Relaxed structures: Fe3Si

One point defect at a time was put into Fe3Si: Si vacancy; Fe-on-Si antisite; Fe vacancy (next to 4 Fe and 4 Si). The perfect cell has 32 atoms. Its lattice was held, and the atoms relaxed.

Fe3Si (P4/mmm), spin-polarized, relaxed in PBEsol (VASP):
{"group": "P4/mmm", "cell": {"a": 3.872, "c": 2.79}, "sites": [["Fe", "1a", 0, 0, 0], ["Fe", "2e", 0, 0.5, 0.5], ["Si", "1c", 0.5, 0.5, 0]]}

Fe3Si (P4/mmm), spin-polarized, relaxed in LDA (our DFT code):
{"group": "P4/mmm", "cell": {"a": 3.829, "c": 2.765}, "sites": [["Fe", "1a", 0, 0, 0], ["Fe", "2e", 0, 0.5, 0.5], ["Si", "1c", 0.5, 0.5, 0]]}

A neutral Si vacancy in Fe3Si (P4/mmm), 32-atom cell, spin-polarized, relaxed in PBEsol (VASP):
{"group": "I4/mmm", "cell": {"a": 7.743, "c": 11.159}, "sites": [["Fe", "8f", 0.25, 0.25, 0.25], ["Fe", "8h", 0.2477, 0.2477, 0.5], ["Fe", "16n", 0, 0.248, 0.3763], ["Fe", "16n", 0, 0.2492, 0.1247], ["Si", "2a", 0, 0, 0], ["Si", "4c", 0, 0.5, 0], ["Si", "4d", 0, 0.5, 0.25], ["Si", "4e", 0, 0, 0.2534]]}

A neutral Si vacancy in Fe3Si (P4/mmm), 32-atom cell, spin-polarized, relaxed in LDA (our DFT code):
{"group": "I4/mmm", "cell": {"a": 7.657, "c": 11.061}, "sites": [["Fe", "8f", 0.25, 0.25, 0.25], ["Fe", "8h", 0.2468, 0.2468, 0.5], ["Fe", "16n", 0, 0.2483, 0.1247], ["Fe", "16n", 0, 0.2505, 0.3762], ["Si", "2a", 0, 0, 0], ["Si", "4c", 0, 0.5, 0], ["Si", "4d", 0, 0.5, 0.25], ["Si", "4e", 0, 0, 0.2558]]}

A neutral Fe-on-Si antisite in Fe3Si (P4/mmm), 32-atom cell, spin-polarized, relaxed in PBEsol (VASP):
{"group": "I4/mmm", "cell": {"a": 7.743, "c": 11.159}, "sites": [["Fe", "2b", 0, 0, 0.5], ["Fe", "8f", 0.25, 0.25, 0.25], ["Fe", "8h", 0.2497, 0.2497, 0], ["Fe", "16n", 0, 0.2487, 0.1249], ["Fe", "16n", 0, 0.2523, 0.3748], ["Si", "2a", 0, 0, 0], ["Si", "4c", 0, 0.5, 0], ["Si", "4d", 0, 0.5, 0.25], ["Si", "4e", 0, 0, 0.2535]]}

A neutral Fe-on-Si antisite in Fe3Si (P4/mmm), 32-atom cell, spin-polarized, relaxed in LDA (our DFT code):
{"group": "I4/mmm", "cell": {"a": 7.657, "c": 11.061}, "sites": [["Fe", "2b", 0, 0, 0.5], ["Fe", "8f", 0.25, 0.25, 0.25], ["Fe", "8h", 0.2497, 0.2497, 0.5], ["Fe", "16n", 0, 0.2487, 0.1247], ["Fe", "16n", 0, 0.2524, 0.3746], ["Si", "2a", 0, 0, 0], ["Si", "4c", 0, 0.5, 0], ["Si", "4d", 0, 0.5, 0.25], ["Si", "4e", 0, 0, 0.2534]]}

A neutral Fe vacancy (next to 4 Fe and 4 Si) in Fe3Si (P4/mmm), 32-atom cell, spin-polarized, relaxed in PBEsol (VASP):
{"group": "Immm", "cell": {"a": 7.743, "b": 7.743, "c": 11.159}, "sites": [["Fe", "2b", 0, 0.5, 0.5], ["Fe", "2c", 0, 0, 0.5], ["Fe", "2d", 0, 0.5, 0], ["Fe", "4i", 0, 0, 0.2533], ["Fe", "4j", 0, 0.5, 0.2509], ["Fe", "8k", 0.25, 0.25, 0.25], ["Fe", "8m", 0.2387, 0, 0.121], ["Fe", "8m", 0.249, 0.5, 0.1254], ["Fe", "8n", 0.2499, 0.2496, 0.5], ["Si", "8l", 0, 0.2438, 0.1225], ["Si", "8l", 0, 0.2521, 0.3749]]}

A neutral Fe vacancy (next to 4 Fe and 4 Si) in Fe3Si (P4/mmm), 32-atom cell, spin-polarized, relaxed in LDA (our DFT code):
{"group": "Immm", "cell": {"a": 7.657, "b": 7.657, "c": 11.061}, "sites": [["Fe", "2b", 0, 0.5, 0.5], ["Fe", "2c", 0, 0, 0.5], ["Fe", "2d", 0, 0.5, 0], ["Fe", "4i", 0, 0, 0.2534], ["Fe", "4j", 0, 0.5, 0.2516], ["Fe", "8k", 0.25, 0.25, 0.25], ["Fe", "8m", 0.2386, 0, 0.1208], ["Fe", "8m", 0.2486, 0.5, 0.1254], ["Fe", "8n", 0.2498, 0.2498, 0.5], ["Si", "8l", 0, 0.2431, 0.1225], ["Si", "8l", 0, 0.2521, 0.3748]]}
